Relaxed structures: CoGa

Superlattices of CoGa and NiGa were built with (001) interfaces. Each has n planes of Co and then n of Ni, and n was varied. Each stands free: its atoms and lattice relaxed, so the two kinds of layer share one in-plane lattice. The two pure crystals are given unstrained, in the same structure.

CoGa (Pm-3m), relaxed in PBEsol (our DFT code):
{"group": "Pm-3m", "cell": {"a": 2.84}, "sites": [["Co", "1a", 0, 0, 0], ["Ga", "1b", 0.5, 0.5, 0.5]]}

CoGa (Pm-3m), relaxed in LDA (Quantum ESPRESSO):
{"group": "Pm-3m", "cell": {"a": 2.808}, "sites": [["Co", "1a", 0, 0, 0], ["Ga", "1b", 0.5, 0.5, 0.5]]}

CoNiGa2 (P4/mmm), 1 + 1 superlattice, relaxed in PBEsol (our DFT code):
{"group": "P4/mmm", "cell": {"a": 2.753, "c": 6.163}, "sites": [["Co", "1b", 0, 0, 0.5], ["Ga", "2h", 0.5, 0.5, 0.2545], ["Ni", "1a", 0, 0, 0]]}

CoNiGa2 (P4/mmm), 1 + 1 superlattice, relaxed in LDA (Quantum ESPRESSO):
{"group": "P4/mmm", "cell": {"a": 2.725, "c": 6.084}, "sites": [["Co", "1b", 0, 0, 0.5], ["Ga", "2h", 0.5, 0.5, 0.2543], ["Ni", "1a", 0, 0, 0]]}

CoNiGa2 (P4/mmm), 2 + 2 superlattice, relaxed in PBEsol (our DFT code):
{"group": "P4/mmm", "cell": {"a": 2.823, "c": 11.708}, "sites": [["Co", "2g", 0, 0, 0.3772], ["Ga", "1c", 0.5, 0.5, 0], ["Ga", "1d", 0.5, 0.5, 0.5], ["Ga", "2h", 0.5, 0.5, 0.2534], ["Ni", "2g", 0, 0, 0.1284]]}

CoNiGa2 (P4/mmm), 3 + 3 superlattice, spin-polarized, relaxed in PBEsol (our DFT code):
{"group": "P4/mmm", "cell": {"a": 2.857, "c": 17.148}, "sites": [["Co", "1b", 0, 0, 0.5], ["Co", "2g", 0, 0, 0.3353], ["Ga", "2h", 0.5, 0.5, 0.0843], ["Ga", "2h", 0.5, 0.5, 0.2528], ["Ga", "2h", 0.5, 0.5, 0.4174], ["Ni", "1a", 0, 0, 0], ["Ni", "2g", 0, 0, 0.1696]]}

CoNiGa2 (P4/mmm), 4 + 4 superlattice, relaxed in PBEsol (our DFT code):
{"group": "P4/mmm", "cell": {"a": 2.834, "c": 23.221}, "sites": [["Co", "2g", 0, 0, 0.3156], ["Co", "2g", 0, 0, 0.4387], ["Ga", "1c", 0.5, 0.5, 0], ["Ga", "1d", 0.5, 0.5, 0.5], ["Ga", "2h", 0.5, 0.5, 0.1266], ["Ga", "2h", 0.5, 0.5, 0.2532], ["Ga", "2h", 0.5, 0.5, 0.3769], ["Ni", "2g", 0, 0, 0.0629], ["Ni", "2g", 0, 0, 0.1906]]}

NiGa (Pm-3m), relaxed in PBEsol (our DFT code):
{"group": "Pm-3m", "cell": {"a": 2.873}, "sites": [["Ga", "1b", 0.5, 0.5, 0.5], ["Ni", "1a", 0, 0, 0]]}

NiGa (Pm-3m), relaxed in LDA (Quantum ESPRESSO):
{"group": "Pm-3m", "cell": {"a": 2.841}, "sites": [["Ga", "1b", 0.5, 0.5, 0.5], ["Ni", "1a", 0, 0, 0]]}
